Relaxed structures: LiZr2NiIn

Biaxial strain was applied to LiZr2NiIn in the (001) plane. Positive strain is tensile. Indices refer to the conventional cell of the ordered crystal (Cmmm). The atoms and the rest of the lattice relaxed, so that the only stress is the imposed one.

LiZr2NiIn (Cmmm), relaxed in LDA (VASP):
{"group": "Cmmm", "cell": {"a": 9.898, "b": 10.192, "c": 3.437}, "sites": [["In", "4e", 0.25, 0.25, 0], ["Li", "4i", 0, 0.1246, 0], ["Ni", "4g", 0.1226, 0.5, 0], ["Zr", "4h", 0.1937, 0, 0.5], ["Zr", "4j", 0, 0.3395, 0.5]]}

LiZr2NiIn (Cmmm), relaxed in LAK (VASP):
{"group": "Cmmm", "cell": {"a": 10.145, "b": 10.511, "c": 3.577}, "sites": [["In", "4e", 0.25, 0.25, 0], ["Li", "4i", 0, 0.1288, 0], ["Ni", "4g", 0.1256, 0.5, 0], ["Zr", "4h", 0.185, 0, 0.5], ["Zr", "4j", 0, 0.3426, 0.5]]}

LiZr2NiIn (Cmmm), -1% biaxial strain in the (001) plane, relaxed in PBE (GPAW) (doubtful):
{"group": "Cmmm", "cell": {"a": 10.027, "b": 10.323, "c": 3.543}, "sites": [["In", "4e", 0.25, 0.25, 0], ["Li", "4i", 0, 0.1255, 0], ["Ni", "4g", 0.1239, 0.5, 0], ["Zr", "4h", 0.1915, 0, 0.5], ["Zr", "4j", 0, 0.3406, 0.5]]}

LiZr2NiIn (Cmmm), -1% biaxial strain in the (001) plane, relaxed in LDA (VASP):
{"group": "Cmmm", "cell": {"a": 9.798, "b": 10.09, "c": 3.476}, "sites": [["In", "4e", 0.25, 0.25, 0], ["Li", "4i", 0, 0.1258, 0], ["Ni", "4g", 0.124, 0.5, 0], ["Zr", "4h", 0.1911, 0, 0.5], ["Zr", "4j", 0, 0.3395, 0.5]]}

LiZr2NiIn (Cmmm), -0.5% biaxial strain in the (001) plane, relaxed in PBE (GPAW) (doubtful):
{"group": "Cmmm", "cell": {"a": 10.078, "b": 10.375, "c": 3.524}, "sites": [["In", "4e", 0.25, 0.25, 0], ["Li", "4i", 0, 0.1249, 0], ["Ni", "4g", 0.1232, 0.5, 0], ["Zr", "4h", 0.1928, 0, 0.5], ["Zr", "4j", 0, 0.3407, 0.5]]}

LiZr2NiIn (Cmmm), -0.5% biaxial strain in the (001) plane, relaxed in LDA (VASP):
{"group": "Cmmm", "cell": {"a": 9.847, "b": 10.141, "c": 3.456}, "sites": [["In", "4e", 0.25, 0.25, 0], ["Li", "4i", 0, 0.1252, 0], ["Ni", "4g", 0.1233, 0.5, 0], ["Zr", "4h", 0.1924, 0, 0.5], ["Zr", "4j", 0, 0.3395, 0.5]]}

LiZr2NiIn (Cmmm), +0.5% biaxial strain in the (001) plane, relaxed in PBE (GPAW):
{"group": "Cmmm", "cell": {"a": 10.179, "b": 10.479, "c": 3.486}, "sites": [["In", "4e", 0.25, 0.25, 0], ["Li", "4i", 0, 0.1237, 0], ["Ni", "4g", 0.1219, 0.5, 0], ["Zr", "4h", 0.1955, 0, 0.5], ["Zr", "4j", 0, 0.3407, 0.5]]}

LiZr2NiIn (Cmmm), +0.5% biaxial strain in the (001) plane, relaxed in LDA (VASP):
{"group": "Cmmm", "cell": {"a": 9.946, "b": 10.243, "c": 3.418}, "sites": [["In", "4e", 0.25, 0.25, 0], ["Li", "4i", 0, 0.1241, 0], ["Ni", "4g", 0.1219, 0.5, 0], ["Zr", "4h", 0.1949, 0, 0.5], ["Zr", "4j", 0, 0.3395, 0.5]]}

LiZr2NiIn (Cmmm), +1% biaxial strain in the (001) plane, relaxed in PBE (GPAW):
{"group": "Cmmm", "cell": {"a": 10.23, "b": 10.532, "c": 3.468}, "sites": [["In", "4e", 0.25, 0.25, 0], ["Li", "4i", 0, 0.1232, 0], ["Ni", "4g", 0.1212, 0.5, 0], ["Zr", "4h", 0.1966, 0, 0.5], ["Zr", "4j", 0, 0.3408, 0.5]]}

LiZr2NiIn (Cmmm), +1% biaxial strain in the (001) plane, relaxed in LDA (VASP):
{"group": "Cmmm", "cell": {"a": 9.996, "b": 10.294, "c": 3.399}, "sites": [["In", "4e", 0.25, 0.25, 0], ["Li", "4i", 0, 0.1235, 0], ["Ni", "4g", 0.1212, 0.5, 0], ["Zr", "4h", 0.1961, 0, 0.5], ["Zr", "4j", 0, 0.3395, 0.5]]}

LiZr2NiIn (Cmmm), +1% biaxial strain in the (001) plane, relaxed in LAK (VASP):
{"group": "Cmmm", "cell": {"a": 10.248, "b": 10.615, "c": 3.543}, "sites": [["In", "4e", 0.25, 0.25, 0], ["Li", "4i", 0, 0.1278, 0], ["Ni", "4g", 0.1244, 0.5, 0], ["Zr", "4h", 0.1875, 0, 0.5], ["Zr", "4j", 0, 0.3429, 0.5]]}

LiZr2NiIn (Cmmm), +1% biaxial strain in the (001) plane, other dimensions held, relaxed in PBE (GPAW):
{"group": "Cmmm", "cell": {"a": 10.23, "b": 10.532, "c": 3.505}, "sites": [["In", "4e", 0.25, 0.25, 0], ["Li", "4i", 0, 0.1233, 0], ["Ni", "4g", 0.1214, 0.5, 0], ["Zr", "4h", 0.1974, 0, 0.5], ["Zr", "4j", 0, 0.3414, 0.5]]}

LiZr2NiIn (Cmmm), +1% biaxial strain in the (001) plane, other dimensions held, relaxed in LDA (VASP):
{"group": "Cmmm", "cell": {"a": 9.996, "b": 10.294, "c": 3.437}, "sites": [["In", "4e", 0.25, 0.25, 0], ["Li", "4i", 0, 0.1236, 0], ["Ni", "4g", 0.1214, 0.5, 0], ["Zr", "4h", 0.197, 0, 0.5], ["Zr", "4j", 0, 0.3401, 0.5]]}
